Sc3O (R-3c)

The starting structure is a calculated one from the Alexandria database (agm002176890).

The geometry is from r2SCAN (our DFT code, 500 eV cutoff) under symmetry constraints. Single-point runs followed with the hybrid HSE06 (our DFT code). Values from PBEsol (our DFT code) and the machine-learned potential MACE-MPA-0 follow a separate relaxation.

Computing times, on virtual CPUs of a shared AMD EPYC server
Method | k-points | One run
r2SCAN (our DFT code) | 8×8×8 | 59 s on 1 CPU
r2SCAN (VASP) | 8×8×8 | not given
PBEsol (our DFT code) | 8×8×8 | 33 s on 1 CPU
r2SCAN-L (VASP) | 8×8×8 | not given
r2SCAN (our DFT code, second run) | 8×8×8 | 40 s on 1 CPU
HSE06 (our DFT code) | 8×8×8 | 73 s on 8 CPUs
MACE-MPA-0 | n/a | under 1 s on 1 CPU
One run is the wall time to compute the 8-atom cell from scratch, at fixed geometry with those k-points, plus any analysis of its bands, orbitals and charges, which differs between methods.

HSE06 tends to make a metal's bands too wide and its moments too large, so a GGA is often nearer to measurement. The density of states is a broadened average over interpolated bands, and can be 20% or more from the value at the Fermi level itself.

The crystal is trigonal (R-3c). Its primitive cell in POSCAR format:
Sc3O
1.0
2.8206 1.6284 5.1593
-2.8206 1.6284 5.1593
0 -3.2569 5.1593
O Sc
2 6
Direct
0.5 0.5 0.5
0 0 0
0.1001 0.3999 0.75
0.8999 0.6001 0.25
0.75 0.1001 0.3999
0.25 0.8999 0.6001
0.3999 0.75 0.1001
0.6001 0.25 0.8999

Formation energy (eV/atom): r2SCAN gives −1.585, PBEsol gives −1.531, MACE-MPA-0 gives −1.533
Volume per atom (Å³): r2SCAN gives 17.77, PBEsol gives 17.17, MACE-MPA-0 gives 17.77
Bulk modulus (GPa): PBEsol gives 93, MACE-MPA-0 gives 91
Density of states at E_F (states/eV per atom): r2SCAN gives 1.05, HSE06 gives 0.82, PBEsol gives 1.09
Shear modulus (GPa): PBEsol gives 51, MACE-MPA-0 gives 51
Debye temperature from elasticity (K): PBEsol gives 482, MACE-MPA-0 gives 483
Highest phonon at Γ (cm⁻¹): PBEsol gives 370, MACE-MPA-0 gives 363

It has no band gap in r2SCAN, and the states at the Fermi level are mainly Sc d. It has none in HSE06 either.

At 0 K, PBEsol finds no imaginary vibration at the zone centre.